Relaxed structures: GaAl2As3

Hydrostatic pressure was applied to GaAl2As3. The atoms and the lattice relaxed at each pressure.

GaAl2As3 (Imm2), relaxed in r2SCAN (VASP):
{"group": "Imm2", "cell": {"a": 4.014, "b": 12.038, "c": 5.671}, "sites": [["Al", "4d", 0, 0.1667, 0.9998], ["As", "2a", 0, 0, 0.2495], ["As", "4d", 0, 0.3332, 0.2504], ["Ga", "2b", 0, 0.5, 0.0002]]}

GaAl2As3 (Imm2), at 1 GPa, relaxed in r2SCAN (VASP):
{"group": "Imm2", "cell": {"a": 3.997, "b": 11.986, "c": 5.647}, "sites": [["Al", "4d", 0, 0.1667, 0.9998], ["As", "2a", 0, 0, 0.2495], ["As", "4d", 0, 0.3332, 0.2504], ["Ga", "2b", 0, 0.5, 0.0001]]}

GaAl2As3 (Imm2), at 1 GPa, relaxed in PBEsol (GPAW):
{"group": "Imm2", "cell": {"a": 4.006, "b": 12.011, "c": 5.657}, "sites": [["Al", "4d", 0, 0.1667, 0.9998], ["As", "2a", 0, 0, 0.2489], ["As", "4d", 0, 0.333, 0.2507], ["Ga", "2b", 0, 0.5, 0.0001]]}

GaAl2As3 (Imm2), at 2 GPa, relaxed in r2SCAN (VASP):
{"group": "Imm2", "cell": {"a": 3.98, "b": 11.937, "c": 5.624}, "sites": [["Al", "4d", 0, 0.1667, 0.9998], ["As", "2a", 0, 0, 0.2496], ["As", "4d", 0, 0.3332, 0.2504], ["Ga", "2b", 0, 0.5, 0.0001]]}

GaAl2As3 (Imm2), at 2 GPa, relaxed in PBEsol (GPAW):
{"group": "Imm2", "cell": {"a": 3.989, "b": 11.96, "c": 5.633}, "sites": [["Al", "4d", 0, 0.1667, 0.9998], ["As", "2a", 0, 0, 0.2489], ["As", "4d", 0, 0.333, 0.2507], ["Ga", "2b", 0, 0.5, 0.0001]]}

GaAl2As3 (Imm2), at 3 GPa, relaxed in r2SCAN (VASP):
{"group": "Imm2", "cell": {"a": 3.965, "b": 11.89, "c": 5.602}, "sites": [["Al", "4d", 0, 0.1667, 0.9998], ["As", "2a", 0, 0, 0.2496], ["As", "4d", 0, 0.3332, 0.2504], ["Ga", "2b", 0, 0.5, 0.0001]]}

GaAl2As3 (Imm2), at 3 GPa, relaxed in PBEsol (GPAW):
{"group": "Imm2", "cell": {"a": 3.973, "b": 11.912, "c": 5.61}, "sites": [["Al", "4d", 0, 0.1668, 0.0002], ["As", "2a", 0, 0, 0.7511], ["As", "4d", 0, 0.333, 0.7493], ["Ga", "2b", 0, 0.5, 0.9999]]}

GaAl2As3 (Imm2), at 4 GPa, relaxed in r2SCAN (VASP):
{"group": "Imm2", "cell": {"a": 3.95, "b": 11.846, "c": 5.581}, "sites": [["Al", "4d", 0, 0.1667, 0.9998], ["As", "2a", 0, 0, 0.2496], ["As", "4d", 0, 0.3332, 0.2504], ["Ga", "2b", 0, 0.5, 0.0001]]}

GaAl2As3 (Imm2), at 4 GPa, relaxed in PBEsol (GPAW):
{"group": "Imm2", "cell": {"a": 3.958, "b": 11.866, "c": 5.589}, "sites": [["Al", "4d", 0, 0.1668, 0.9998], ["As", "2a", 0, 0, 0.2488], ["As", "4d", 0, 0.333, 0.2508], ["Ga", "2b", 0, 0.5, 0]]}
